Computed properties of Pb4HfZrSn2O12 (Amm2)

Pb4HfZrSn2O12 was built from Pb2ZrTiO6 (Pmm2; itself made from PbTiO3 by substitution) by replacing Ti by Sn, then replacing 50% of the Zr by Hf in an ordered pattern.

PBEsol: plane-wave DFT (our DFT code), gave the structure
HSE06@PBE: hybrid DFT (GPAW), at the PBEsol geometry

Computing times, on virtual CPUs of a shared Intel Xeon (Granite Rapids) server
Method | k-points | One run
PBEsol (our DFT code) | 3×3×3 | 2.4 min on 1 CPU
TPSS (VASP) | 3×3×3 | not given
HSE06@PBE (GPAW) | 2×2×2 | not given
One run is the wall time to compute the 20-atom cell from scratch, at fixed geometry with those k-points, plus any analysis of its bands, orbitals and charges, which differs between methods.

A machine-learned potential finds that this structure, once disturbed, distorts and gains at least 16 meV per atom. Spin-orbit coupling is left out of the properties listed below, though the crystal holds Pb.

The crystal is orthorhombic (Amm2). Its primitive cell in fractional coordinates:
a, b, c = 5.855, 5.855, 8.163 Å; α, β, γ = 90°, 90°, 88.95°
O 0.4987 0.9987 0.248
O 0.9987 0.4987 0.247
O 0.7438 0.7439 0
O 0.2439 0.2438 0
O 0.7662 0.2662 0
O 0.2666 0.7666 0
O 0.4987 0.9987 0.752
O 0.9987 0.4987 0.753
O 0.7435 0.745 0.5
O 0.245 0.2435 0.5
O 0.7649 0.2649 0.5
O 0.2661 0.7661 0.5
Sn 0.5248 0.0248 0
Sn 0.0252 0.5252 0
Hf 0.5282 0.0282 0.5
Zr 0.0289 0.5289 0.5
Pb 0.56 0.5592 0.2472
Pb 0.0592 0.06 0.2472
Pb 0.56 0.5592 0.7528
Pb 0.0592 0.06 0.7528

At 0 K, PBEsol finds it unstable, with imaginary vibration at the zone centre (down to 96i cm⁻¹).

Method | Band gap (eV) | Formation energy (eV/atom) | Volume per atom (Å³) | Harmonic-mean electron mass (m_e)
PBEsol | 2.31 | −1.998 | 13.99 | 0.339
HSE06@PBE | 3.44 | n/a | n/a | n/a

In PBEsol the gap is indirect; the valence edge is mainly O p and Pb s; the conduction edge is mainly Pb p. Local-orbital AM05 in the program SIESTA disagrees on the harmonic-mean electron mass, giving 0.455 m_e.